Relaxed structures: Cd3SSe2

Films of Cd3SSe2 with (010) faces were cut to different thicknesses. Each has the bulk's composition, and bare surfaces. Indices refer to the conventional cell of the ordered crystal (Cc). On the cubic axes of the simpler crystal in which S and Se aren't told apart, (010) is of the type {110}. The in-plane lattice was held at the bulk's, and all atoms relaxed.

Cd3SSe2 (Cc), relaxed in HSE06:
{"group": "Cc", "cell": {"a": 7.417, "b": 12.852, "c": 7.413, "beta": 109.43}, "sites": [["Cd", "4a", 0.0001, 0.0781, 0.0001], ["Cd", "4a", 0.4841, 0.0835, 0.4878], ["Cd", "4a", 0.4972, 0.256, 0.9883], ["S", "4a", 0.1188, 0.0815, 0.3667], ["Se", "4a", 0.1184, 0.248, 0.8676], ["Se", "4a", 0.1196, 0.416, 0.3674]]}

Cd3SSe2 (Cc), relaxed in r2SCAN+D3(BJ)-ATM+SOC:
{"group": "Cc", "cell": {"a": 7.373, "b": 12.775, "c": 7.37, "beta": 109.44}, "sites": [["Cd", "4a", 0.4842, 0.0836, 0.4875], ["Cd", "4a", 0.4972, 0.2562, 0.9882], ["Cd", "4a", 0.5, 0.422, 0.5005], ["S", "4a", 0.1189, 0.0814, 0.3667], ["Se", "4a", 0.1183, 0.2478, 0.8676], ["Se", "4a", 0.1196, 0.4159, 0.3673]]}

The (010) surface of Cd3SSe2 (Cc), 6.4 Å film, relaxed in HSE06:
12
Lattice="7.4137 -0.0001 0 -2.4677 6.9944 0 0 0 17.3768" pbc="T T F"
Se 0.043 2.667 6.323
S 2.567 6.128 6.514
Cd 7.244 0.165 6.909
Cd 2.331 3.701 6.909
Se 3.89 2.567 8.688
Cd -0.98 3.391 8.684
Se -1.05 6.064 8.688
Cd 1.493 6.888 8.693
Cd 7.272 0.204 10.468
Cd 2.303 3.662 10.468
S 0.094 2.63 10.863
Se 2.516 6.164 11.054

The (010) surface of Cd3SSe2 (Cc), 6.4 Å film, relaxed in PBEsol:
12
Lattice="7.3368 -0.0003 0 -2.4423 6.9229 0 0 0 17.3768" pbc="T T F"
Se 0.034 2.646 6.328
S 2.528 6.073 6.502
Cd 7.156 0.17 6.963
Cd 2.296 3.673 6.963
Se 3.868 2.527 8.688
Cd -0.944 3.338 8.687
Se -1.021 5.989 8.688
Cd 1.503 6.799 8.69
Cd 7.185 0.211 10.413
Cd 2.267 3.632 10.414
S 0.081 2.612 10.874
Se 2.481 6.107 11.049

The (010) surface of Cd3SSe2 (Cc), 6.4 Å film, relaxed in r2SCAN:
12
Lattice="7.4022 -0.0003 0 -2.4641 6.983 0 0 0 17.3768" pbc="T T F"
Se 0.04 2.664 6.313
S 2.557 6.121 6.505
Cd 7.226 0.17 6.931
Cd 2.319 3.699 6.931
Se 3.893 2.556 8.688
Cd -0.965 3.376 8.679
Se -1.04 6.048 8.688
Cd 1.504 6.867 8.698
Cd 7.253 0.207 10.446
Cd 2.293 3.662 10.446
S 0.088 2.63 10.871
Se 2.509 6.156 11.064

The (010) surface of Cd3SSe2 (Cc), 12.7 Å film, relaxed in HSE06:
24
Lattice="7.4137 -0.0001 0 -2.4677 6.9944 0 0 0 23.7367" pbc="T T F"
Se 0.019 2.692 6.316
S 2.532 6.146 6.393
Cd 7.161 0.205 6.955
Cd 2.274 3.762 6.988
Cd 1.368 6.977 8.461
Cd -1.062 3.451 8.596
Se 3.825 2.617 8.738
Se -1.122 6.111 8.694
Se 2.569 6.119 10.729
S 0.106 2.626 10.764
Cd 0.108 0.065 10.872
Cd 2.532 3.459 10.938
Cd -1.175 3.459 12.798
Cd 3.815 0.065 12.865
S 3.813 2.626 12.973
Se -1.138 6.119 13.007
Se 0.118 2.617 14.999
Se 2.585 6.111 15.042
Cd 2.645 3.451 15.141
Cd -2.339 6.977 15.276
Cd 5.981 3.761 16.749
Cd 3.454 0.205 16.782
S -1.175 6.146 17.344
Se 3.726 2.692 17.421

The (010) surface of Cd3SSe2 (Cc), 12.7 Å film, relaxed in PBEsol:
24
Lattice="7.3368 -0.0003 0 -2.4423 6.9229 0 0 0 23.7367" pbc="T T F"
Se 0.014 2.669 6.35
S 2.499 6.087 6.412
Cd 7.068 0.214 7.05
Cd 2.236 3.737 7.082
Cd 1.361 6.9 8.476
Cd -1.039 3.407 8.622
Se -1.103 6.042 8.743
Se 3.794 2.584 8.786
Se 2.544 6.054 10.726
S 0.108 2.597 10.769
Cd 0.11 0.064 10.894
Cd 2.505 3.422 10.958
Cd 3.778 0.064 12.843
Cd -1.163 3.422 12.779
S 3.777 2.597 12.967
Se -1.124 6.054 13.01
Se 0.126 2.584 14.951
Se 2.565 6.042 14.994
Cd 2.63 3.407 15.114
Cd -2.307 6.9 15.26
Cd 3.399 0.214 16.687
Cd 5.904 3.737 16.655
S -1.169 6.087 17.324
Se 3.682 2.669 17.387

The (010) surface of Cd3SSe2 (Cc), 12.7 Å film, relaxed in r2SCAN:
24
Lattice="7.4022 -0.0003 0 -2.4641 6.983 0 0 0 23.7367" pbc="T T F"
Se 0.018 2.689 6.312
S 2.523 6.138 6.383
Cd 7.136 0.213 6.99
Cd 2.259 3.764 7.025
Cd 1.369 6.963 8.456
Cd -1.054 3.441 8.594
Se -1.117 6.097 8.707
Se 3.824 2.61 8.754
Se 2.568 6.106 10.722
S 0.109 2.619 10.759
Cd 0.111 0.062 10.882
Cd 2.529 3.452 10.949
Cd -1.172 3.452 12.788
Cd 3.813 0.062 12.855
S 3.81 2.619 12.978
Se -1.133 6.106 13.014
Se 0.123 2.61 14.983
Se 2.584 6.097 15.029
Cd 2.647 3.441 15.143
Cd -2.332 6.963 15.28
Cd 3.435 0.213 16.747
Cd 5.961 3.764 16.712
Se 3.719 2.689 17.424
S -1.178 6.138 17.354

The (010) surface of Cd3SSe2 (Cc), 19.1 Å film, relaxed in HSE06:
36
Lattice="7.4137 -0.0001 0 -2.4677 6.9944 0 0 0 30.0966" pbc="T T F"
Se -0.01 2.71 6.283
S 2.506 6.167 6.37
Cd 7.14 0.221 6.915
Cd 2.249 3.777 6.937
Cd 1.354 6.986 8.453
Cd -1.08 3.464 8.573
Se 3.805 2.631 8.68
Se -1.142 6.125 8.651
S 0.081 2.643 10.743
Se 2.542 6.139 10.73
Cd 0.083 0.083 10.816
Cd 2.509 3.476 10.864
Cd -1.187 3.463 12.808
Cd 3.81 0.075 12.903
S 3.802 2.633 12.887
Se -1.14 6.123 12.936
Se 0.078 2.642 15.01
Cd 2.59 3.49 14.964
Se 2.551 6.139 15.087
Cd -2.35 6.988 15.132
Se 3.801 2.625 17.161
Cd -1.131 3.572 17.194
S -1.139 6.13 17.209
Cd 1.286 6.96 17.289
Cd -2.432 6.973 19.232
Cd 2.556 3.58 19.28
Se 0.069 2.642 19.367
S 2.554 6.14 19.354
Se 3.799 2.627 21.446
Se -1.135 6.129 21.417
Cd 1.393 6.961 21.524
Cd -1.119 3.488 21.643
Cd 7.19 0.28 23.16
Cd 2.199 3.719 23.182
S 0.033 2.67 23.726
Se 2.463 6.207 23.814

The (010) surface of Cd3SSe2 (Cc), 19.1 Å film, relaxed in PBEsol:
36
Lattice="7.3368 -0.0003 0 -2.4423 6.9229 0 0 0 30.0966" pbc="T T F"
Se -0.018 2.689 6.35
S 2.47 6.11 6.424
Cd 7.046 0.231 7.039
Cd 2.209 3.752 7.061
Cd 1.349 6.908 8.506
Cd -1.056 3.42 8.635
Se -1.123 6.056 8.727
Se 3.775 2.599 8.756
S 0.082 2.615 10.785
Se 2.516 6.075 10.766
Cd 0.084 0.083 10.865
Cd 2.482 3.438 10.911
Cd -1.174 3.424 12.826
Cd 3.774 0.074 12.922
S 3.766 2.604 12.909
Se -1.125 6.057 12.962
Se 0.077 2.616 15.009
Cd 2.565 3.454 14.961
Se 2.524 6.077 15.087
Cd -2.325 6.916 15.136
Se 3.765 2.595 17.134
Cd -1.115 3.536 17.175
S -1.124 6.065 17.187
Cd 1.273 6.886 17.27
Cd 2.531 3.544 19.232
Cd -2.408 6.9 19.185
Se 0.069 2.614 19.331
S 2.529 6.076 19.312
Se -1.115 6.06 21.341
Se 3.767 2.594 21.369
Cd 1.391 6.882 21.462
Cd -1.099 3.446 21.59
Cd 7.099 0.291 23.035
Cd 2.157 3.692 23.058
S 0.022 2.648 23.672
Se 2.429 6.15 23.747

The (010) surface of Cd3SSe2 (Cc), 19.1 Å film, relaxed in r2SCAN:
36
Lattice="7.4022 -0.0003 0 -2.4641 6.983 0 0 0 30.0966" pbc="T T F"
Se -0.014 2.709 6.284
S 2.495 6.161 6.368
Cd 7.115 0.23 6.952
Cd 2.233 3.78 6.975
Cd 1.356 6.971 8.459
Cd -1.072 3.454 8.577
Se 3.803 2.625 8.696
Se -1.137 6.112 8.666
S 0.082 2.637 10.746
Se 2.54 6.128 10.734
Cd 0.086 0.081 10.827
Cd 2.505 3.469 10.874
Cd -1.184 3.455 12.806
Cd 3.808 0.072 12.907
S 3.799 2.626 12.891
Se -1.135 6.11 12.943
Se 0.079 2.637 15.007
Cd 2.588 3.484 14.962
Se 2.548 6.129 15.09
Cd -2.345 6.976 15.134
Se 3.798 2.619 17.154
Cd -1.125 3.564 17.19
S -1.134 6.118 17.205
Cd 1.285 6.947 17.29
Cd -2.428 6.96 19.223
Cd 2.555 3.572 19.27
Se 0.071 2.636 19.363
S 2.551 6.129 19.351
Se 3.796 2.62 21.43
Se -1.13 6.116 21.401
Cd 1.397 6.946 21.519
Cd -1.113 3.48 21.638
Cd 7.166 0.288 23.121
Cd 2.182 3.722 23.144
S 0.026 2.67 23.729
Se 2.455 6.2 23.813

The (010) surface of Cd3SSe2 (Cc), 19.1 Å film, relaxed in r2SCAN+D3(BJ)-ATM+SOC:
36
Lattice="7.3684 -0.0007 0 -2.4532 6.9546 0 0 0 30.0966" pbc="T T F"
Se -0.019 2.701 6.305
S 2.479 6.138 6.388
Cd 7.085 0.229 6.984
Cd 2.224 3.763 7.006
Cd 1.352 6.941 8.481
Cd -1.064 3.438 8.6
Se 3.787 2.613 8.725
Se -1.132 6.086 8.696
Cd 0.085 0.081 10.847
S 0.082 2.626 10.761
Se 2.527 6.103 10.75
Cd 2.492 3.455 10.893
Cd -1.179 3.441 12.813
Cd 3.792 0.072 12.916
S 3.781 2.615 12.9
Se -1.13 6.084 12.954
Se 0.077 2.627 15.005
Cd 2.575 3.471 14.961
Se 2.534 6.104 15.091
Cd -2.335 6.948 15.135
Se 3.781 2.607 17.143
Cd -1.119 3.55 17.181
S -1.129 6.092 17.196
Cd 1.278 6.918 17.284
Cd 2.543 3.558 19.249
Cd -2.419 6.933 19.204
Se 0.069 2.626 19.346
S 2.539 6.103 19.335
Se 3.779 2.608 21.401
Se -1.124 6.091 21.371
Cd 1.393 6.915 21.497
Cd -1.105 3.464 21.615
Cd 7.135 0.286 23.09
Cd 2.174 3.706 23.113
S 0.022 2.661 23.709
Se 2.439 6.178 23.792
